Relaxed structures: La3Al2Sn2

Films of La3Al2Sn2 with (010) faces were cut to different thicknesses. Each has the bulk's composition, and bare surfaces. Indices refer to the conventional cell of the ordered crystal (Immm). The in-plane lattice was held at the bulk's, and all atoms relaxed.

The (010) surface of La3Al2Sn2 (Immm), 4.6 Å film, relaxed in r2SCAN:
14
Lattice="19.8508 0 0 0 4.4121 0 0 0 15.2833" pbc="T T F"
La 6.208 0 6.289
La 13.643 0 6.289
La 9.925 2.206 6.682
Sn 2.961 0 6.833
Sn 16.89 0 6.833
Al 1.334 2.206 6.897
Al 18.516 2.206 6.897
Al 8.591 0 8.387
Al 11.26 0 8.387
Sn 6.965 2.206 8.45
Sn 12.886 2.206 8.45
La 0 0 8.601
La 3.718 2.206 8.994
La 16.133 2.206 8.994

The (010) surface of La3Al2Sn2 (Immm), 4.6 Å film, relaxed in PBEsol:
14
Lattice="19.6981 0 0 0 4.3841 0 0 0 15.2833" pbc="T T F"
La 6.186 0 6.405
La 13.512 0 6.405
Sn 2.959 0 6.727
Sn 16.739 0 6.727
Al 1.326 2.192 6.749
Al 18.372 2.192 6.749
La 9.849 2.192 6.854
La 0 0 8.429
Al 8.523 0 8.534
Al 11.175 0 8.534
Sn 6.89 2.192 8.556
Sn 12.808 2.192 8.556
La 3.663 2.192 8.878
La 16.035 2.192 8.878

The (010) surface of La3Al2Sn2 (Immm), 6.8 Å film, relaxed in r2SCAN:
21
Lattice="19.8508 0 0 0 4.4121 0 0 0 17.5666" pbc="T T F"
Sn 2.851 0 6.503
La 6.246 0 6.491
La 13.604 0 6.491
Sn 16.999 0 6.503
Al 1.305 2.206 6.573
Al 18.545 2.206 6.573
La 9.925 2.206 6.711
La 0 0 8.783
Al 8.655 0 8.783
Al 11.196 0 8.783
La 3.722 2.206 8.783
Sn 7.034 2.206 8.783
Sn 12.817 2.206 8.783
La 16.129 2.206 8.783
La 9.925 2.206 10.855
Al 1.305 2.206 10.994
Al 18.545 2.206 10.994
Sn 2.851 0 11.063
La 6.246 0 11.075
La 13.604 0 11.075
Sn 16.999 0 11.063

The (010) surface of La3Al2Sn2 (Immm), 6.8 Å film, relaxed in PBEsol:
21
Lattice="19.6981 0 0 0 4.3841 0 0 0 17.5666" pbc="T T F"
Sn 2.861 0 6.575
La 6.19 0 6.561
La 13.508 0 6.561
Sn 16.837 0 6.575
La 9.849 2.192 6.73
Al 1.31 2.192 6.775
Al 18.388 2.192 6.775
La 0 0 8.783
Al 8.599 0 8.783
Al 11.099 0 8.783
La 3.793 2.192 8.783
Sn 7.031 2.192 8.783
Sn 12.667 2.192 8.783
La 15.905 2.192 8.783
Al 1.31 2.192 10.792
La 9.849 2.192 10.837
Al 18.388 2.192 10.792
Sn 2.861 0 10.991
La 6.19 0 11.005
La 13.508 0 11.005
Sn 16.837 0 10.991

The (010) surface of La3Al2Sn2 (Immm), 9.1 Å film, relaxed in r2SCAN:
28
Lattice="19.8508 0 0 0 4.4121 0 0 0 19.8499" pbc="T T F"
La 6.273 0 6.384
La 13.578 0 6.384
Sn 2.881 0 6.527
Sn 16.969 0 6.527
Al 1.338 2.206 6.64
La 9.925 2.206 6.648
Al 18.513 2.206 6.64
Sn 7.046 2.206 8.634
Sn 12.805 2.206 8.634
La 0 0 8.761
Al 8.655 0 8.755
Al 11.196 0 8.755
La 3.724 2.206 8.833
La 16.127 2.206 8.833
La 6.202 0 11.017
La 13.649 0 11.017
Al 1.27 2.206 11.095
La 9.925 2.206 11.089
Al 18.58 2.206 11.095
Sn 2.88 0 11.216
Sn 16.971 0 11.216
La 0 0 13.202
Al 8.587 0 13.21
Al 11.263 0 13.21
Sn 7.044 2.206 13.323
Sn 12.807 2.206 13.323
La 3.653 2.206 13.466
La 16.198 2.206 13.466

The (010) surface of La3Al2Sn2 (Immm), 9.1 Å film, relaxed in PBEsol:
28
Lattice="19.6981 0 0 0 4.3841 0 0 0 19.8499" pbc="T T F"
La 6.253 0 6.511
La 13.445 0 6.511
Sn 2.904 0 6.573
Sn 16.794 0 6.573
Al 1.348 2.192 6.763
La 9.849 2.192 6.793
Al 18.35 2.192 6.763
La 0 0 8.706
Sn 7.014 2.192 8.723
Sn 12.684 2.192 8.723
La 3.755 2.192 8.836
La 15.943 2.192 8.836
Al 8.59 0 8.878
Al 11.108 0 8.878
La 6.094 0 11.014
La 13.604 0 11.014
Al 1.259 2.192 10.972
Al 18.439 2.192 10.972
Sn 2.835 0 11.126
Sn 16.863 0 11.126
La 9.849 2.192 11.144
La 0 0 13.057
Al 8.501 0 13.086
Al 11.197 0 13.086
La 3.596 2.192 13.339
Sn 6.945 2.192 13.277
Sn 12.753 2.192 13.277
La 16.102 2.192 13.339

The (010) surface of La3Al2Sn2 (Immm), 11.4 Å film, relaxed in r2SCAN:
35
Lattice="19.8508 0 0 0 4.4121 0 0 0 22.1332" pbc="T T F"
Sn 2.871 0 6.446
La 6.305 0 6.407
La 13.546 0 6.407
Sn 16.98 0 6.446
Al 1.32 2.206 6.502
Al 18.53 2.206 6.502
La 9.925 2.206 6.691
La 0 0 8.671
La 3.692 2.206 8.733
Sn 7.031 2.206 8.684
Sn 12.82 2.206 8.684
La 16.159 2.206 8.733
Al 8.651 0 8.763
Al 11.2 0 8.763
Sn 2.825 0 11.067
La 6.241 0 11.067
La 13.609 0 11.067
Sn 17.026 0 11.067
Al 1.261 2.206 11.067
La 9.925 2.206 11.067
Al 18.59 2.206 11.067
Al 8.651 0 13.37
Al 11.2 0 13.37
La 3.692 2.206 13.4
Sn 7.031 2.206 13.449
Sn 12.82 2.206 13.449
La 16.159 2.206 13.4
La 0 0 13.462
La 9.925 2.206 15.442
Al 1.32 2.206 15.631
Al 18.53 2.206 15.631
Sn 2.871 0 15.687
La 6.305 0 15.726
La 13.546 0 15.726
Sn 16.98 0 15.687

The (010) surface of La3Al2Sn2 (Immm), 11.4 Å film, relaxed in PBEsol:
35
Lattice="19.6981 0 0 0 4.3841 0 0 0 22.1332" pbc="T T F"
La 6.255 0 6.527
La 13.443 0 6.527
Sn 2.883 0 6.569
Sn 16.816 0 6.569
Al 1.323 2.192 6.711
Al 18.375 2.192 6.711
La 9.849 2.192 6.79
La 0 0 8.738
Al 8.587 0 8.839
Al 11.111 0 8.839
La 3.715 2.192 8.806
Sn 6.998 2.192 8.752
Sn 12.7 2.192 8.752
La 15.983 2.192 8.806
Sn 2.81 0 11.067
La 6.164 0 11.067
La 13.534 0 11.067
Sn 16.888 0 11.067
Al 1.257 2.192 11.067
La 9.849 2.192 11.067
Al 18.441 2.192 11.067
Al 8.587 0 13.294
Al 11.111 0 13.294
La 3.715 2.192 13.327
La 15.983 2.192 13.327
La 0 0 13.395
Sn 6.998 2.192 13.381
Sn 12.7 2.192 13.381
La 9.849 2.192 15.343
Al 1.323 2.192 15.422
Al 18.375 2.192 15.422
Sn 2.883 0 15.564
La 6.255 0 15.606
La 13.443 0 15.606
Sn 16.816 0 15.564
